Computed properties of CaZnW2O8 (P2)

CaZnW2O8 was built from MgZnW2O8 (P2; itself made from ZnWO4 by substitution) by replacing Mg by Ca.

How was it computed?
The geometry is from PBEsol (Quantum ESPRESSO, 50 Ry cutoff) under symmetry constraints. Single-point runs followed with the hybrid HSE06@PBE (GPAW) and LDA (VASP). Values from the machine-learned potential PET-OMAD-S follow a separate relaxation.

Computing times, on virtual CPUs of a shared server
Method | k-points | One run
PBEsol (Quantum ESPRESSO) | 6×5×6 | 2.8 min on 8 CPUs
LDA (VASP) | 6×5×6 | not given
HSE06@PBE (GPAW) | 4×3×3 | not given
PET-OMAD-S | n/a | 2.4 s on 1 CPU
One run is the wall time to compute the 12-atom cell from scratch, at fixed geometry with those k-points, plus any analysis of its bands, orbitals and charges, which differs between methods.

Spin-orbit coupling is left out of the properties listed below, though the crystal holds W. In LDA, the conduction edge lies off the points of symmetry and was only roughly located, which at times puts the electron mass 10% or more off. In LDA, the valence edge lies off the points of symmetry and was only roughly located, which at times puts the hole mass 10% or more off.

Where are the atoms?
Monoclinic, P2 (No. 3), with a = 4.907 Å, b = 5.837 Å, c = 5.000 Å, β = 91.0°
O 2e (0.193, 0.092, 0.191), 2e (0.221, 0.892, 0.693), 2e (0.248, 0.376, 0.625), 2e (0.250, 0.634, 0.158)
Ca 1c (1/2, 0.318, 0)
Zn 1d (1/2, 0.698, 1/2)
W 1b (0, 0.176, 1/2), 1a (0, 0.818, 0)

Ca has 6 O at 2.23 to 2.36 Å; Zn has 6 O at 2.03 to 2.34 Å; W has 6 O at 1.79 to 2.20 Å.

What does the calculation predict?
Property | Method and value
Band gap (eV) | PBEsol gives 3.24, HSE06@PBE gives 5.08, LDA gives 3.16
Formation energy (eV/atom) | PBEsol gives −2.312
Volume per atom (Å³) | PBEsol gives 11.93, PET-OMAD-S gives 11.94
Bulk modulus (GPa) | PET-OMAD-S gives 114
Harmonic-mean electron mass (m_e) | LDA gives 3.211
Harmonic-mean hole mass (m_e) | LDA gives 2.52

In PBEsol the gap is indirect; the valence edge is mainly O p; the conduction edge is mainly W d. Local-orbital PBE in the program CP2K has no result, as its relaxation didn't settle in 14 steps.

What is known of its stability?
At 0 K, PET-OMAD-S finds no imaginary vibration in a supercell of 48 atoms.